Relaxed structures: Na2ZnSi2O6

A uniaxial stress strained Na2ZnSi2O6 along [010]. Positive strain is tensile. The atoms and the rest of the lattice relaxed, so that the only stress is the imposed one.

Na2ZnSi2O6 (Fdd2), relaxed in PBE (VASP):
{"group": "Fdd2", "cell": {"a": 7.215, "b": 21.655, "c": 7.55}, "sites": [["Na", "16b", 0.0165, 0.3277, 0.2731], ["O", "16b", 0.0316, 0.2321, 0.1473], ["O", "16b", 0.0474, 0.0781, 0.6212], ["O", "16b", 0.1013, 0.3792, 0.558], ["Si", "16b", 0.0367, 0.3332, 0.7266], ["Zn", "8a", 0, 0, 0.7516]]}

Na2ZnSi2O6 (Fdd2), +0.75% uniaxial strain along [010], relaxed in PBE (VASP):
{"group": "Fdd2", "cell": {"a": 7.205, "b": 21.817, "c": 7.521}, "sites": [["Na", "16b", 0.0169, 0.3274, 0.2717], ["O", "16b", 0.0319, 0.2317, 0.1477], ["O", "16b", 0.0478, 0.078, 0.6222], ["O", "16b", 0.1009, 0.3791, 0.5582], ["Si", "16b", 0.0361, 0.3333, 0.7269], ["Zn", "8a", 0, 0, 0.7508]]}

Na2ZnSi2O6 (Fdd2), +1.5% uniaxial strain along [010], relaxed in PBE (VASP):
{"group": "Fdd2", "cell": {"a": 7.196, "b": 21.979, "c": 7.494}, "sites": [["Na", "16b", 0.0173, 0.3272, 0.2703], ["O", "16b", 0.0323, 0.2313, 0.1481], ["O", "16b", 0.0482, 0.0779, 0.6231], ["O", "16b", 0.1005, 0.3791, 0.5584], ["Si", "16b", 0.0356, 0.3333, 0.7272], ["Zn", "8a", 0, 0, 0.7501]]}

Na2ZnSi2O6 (Fdd2), +2.25% uniaxial strain along [010], relaxed in PBE (VASP):
{"group": "Fdd2", "cell": {"a": 7.187, "b": 22.142, "c": 7.466}, "sites": [["Na", "16b", 0.0177, 0.327, 0.269], ["O", "16b", 0.0326, 0.2308, 0.1483], ["O", "16b", 0.0486, 0.0778, 0.6241], ["O", "16b", 0.1001, 0.3791, 0.5587], ["Si", "16b", 0.035, 0.3334, 0.7274], ["Zn", "8a", 0, 0, 0.7493]]}

Na2ZnSi2O6 (Fdd2), +2.25% uniaxial strain along [010], other dimensions held, relaxed in PBE (VASP):
{"group": "Fdd2", "cell": {"a": 7.215, "b": 22.142, "c": 7.55}, "sites": [["Na", "16b", 0.0171, 0.3271, 0.2692], ["O", "16b", 0.0356, 0.2306, 0.1505], ["O", "16b", 0.0486, 0.0774, 0.6227], ["O", "16b", 0.1037, 0.3777, 0.5577], ["Si", "16b", 0.0359, 0.3334, 0.7271], ["Zn", "8a", 0, 0, 0.75]]}
